LuPtBi (P42/mmc)

LuPtBi was derived from HoPtBi (F-43m) by rearranging the Ho and Bi atoms into a pattern of space group P42/mmc, then replacing Ho by Lu.

VASP relaxed the cell in PBEsol, with PBE PAW potentials (Lu_3, Pt, Bi_d), a 500 eV cutoff, Gaussian smearing of 0.1 eV. A copy was also relaxed with the machine-learned potential SevenNet-0.

Computing times, on virtual CPUs of a shared server
Method | k-points | One run
PBEsol (VASP) | 8×8×5 | 75 s on 4 CPUs
r2SCAN+rVV10 (VASP) | 8×8×5 | 7.3 min on 2 CPUs
SevenNet-0 | n/a | under 1 s on 1 CPU
One run is the wall time to compute the 6-atom cell from scratch, at fixed geometry with those k-points, plus any analysis of its bands, orbitals and charges, which differs between methods.

The density of states is a broadened average over interpolated bands, and can be 20% or more from the value at the Fermi level itself.

The crystal is tetragonal (P42/mmc). Its primitive cell in extended XYZ format, in Å:
6
Lattice="3.2378 3.2378 0 -3.2378 3.2378 0 0 0 7.027" pbc="T T T"
Lu 0 0 3.513
Lu 0 0 0
Bi 0 3.238 0
Bi 0 3.238 3.513
Pt 1.619 1.619 1.757
Pt -1.619 1.619 5.27

Method | Formation energy (eV/atom) | Volume per atom (Å³) | Bulk modulus (GPa) | Density of states at E_F (states/eV per atom)
PBEsol | −0.718 | 24.56 | n/a | 0.46
SevenNet-0 | −0.831 | 25.20 | 94 | n/a

It has no band gap in PBEsol.

A sample of this composition has been made, with a cell that fits F-43m (Zhang et al., 2016).

At 0 K, SevenNet-0 finds no imaginary vibration in a supercell of 48 atoms.